Relaxed structures: K2TaNbO6

In K2TaNbO6, one Ta atom in 4 was replaced by Zr or Hf. All runs used one cell of 40 atoms, in which the atoms and the lattice relaxed.

Zr substituting for Ta in K2TaNbO6 (Pmm2), 1 in 4, spin-polarized, relaxed in PBE (VASP):
{"group": "Fmm2", "cell": {"a": 16.152, "b": 16.164, "c": 8.236}, "sites": [["K", "16e", 0.1252, 0.1249, 0.2519], ["K", "16e", 0.1252, 0.125, 0.7519], ["Nb", "8b", 0.25, 0.25, 0.4907], ["Nb", "8d", 0.25, 0, 0.4908], ["O", "4a", 0, 0, 0.2527], ["O", "4a", 0, 0, 0.7681], ["O", "8b", 0.25, 0.25, 0.2656], ["O", "8c", 0, 0.1249, 0.0104], ["O", "8c", 0, 0.1298, 0.5109], ["O", "8c", 0, 0.2499, 0.7623], ["O", "8d", 0.125, 0, 0.0112], ["O", "8d", 0.1304, 0, 0.512], ["O", "8d", 0.2498, 0, 0.7648], ["O", "16e", 0.1254, 0.2492, 0.0103], ["O", "16e", 0.2492, 0.1256, 0.0107], ["Ta", "4a", 0, 0, 0.0069], ["Ta", "8c", 0, 0.2498, 0.9951], ["Zr", "4a", 0, 0, 0.5059]]}

Hf substituting for Ta in K2TaNbO6 (Pmm2), 1 in 4, spin-polarized, relaxed in PBE (VASP):
{"group": "Fmm2", "cell": {"a": 16.138, "b": 16.147, "c": 8.209}, "sites": [["Hf", "4a", 0, 0, 0.5068], ["K", "16e", 0.1251, 0.1248, 0.2521], ["K", "16e", 0.1252, 0.1249, 0.7526], ["Nb", "8b", 0.25, 0.25, 0.4914], ["Nb", "8d", 0.2495, 0, 0.4915], ["O", "4a", 0, 0, 0.2533], ["O", "4a", 0, 0, 0.7662], ["O", "8b", 0.25, 0.25, 0.2652], ["O", "8c", 0, 0.1251, 0.0097], ["O", "8c", 0, 0.1289, 0.5101], ["O", "8c", 0, 0.2499, 0.7617], ["O", "8d", 0.1251, 0, 0.0105], ["O", "8d", 0.1294, 0, 0.5111], ["O", "8d", 0.2499, 0, 0.7643], ["O", "16e", 0.1254, 0.2493, 0.0104], ["O", "16e", 0.2493, 0.1255, 0.0109], ["Ta", "4a", 0, 0, 0.0072], ["Ta", "8c", 0, 0.2497, 0.4962]]}
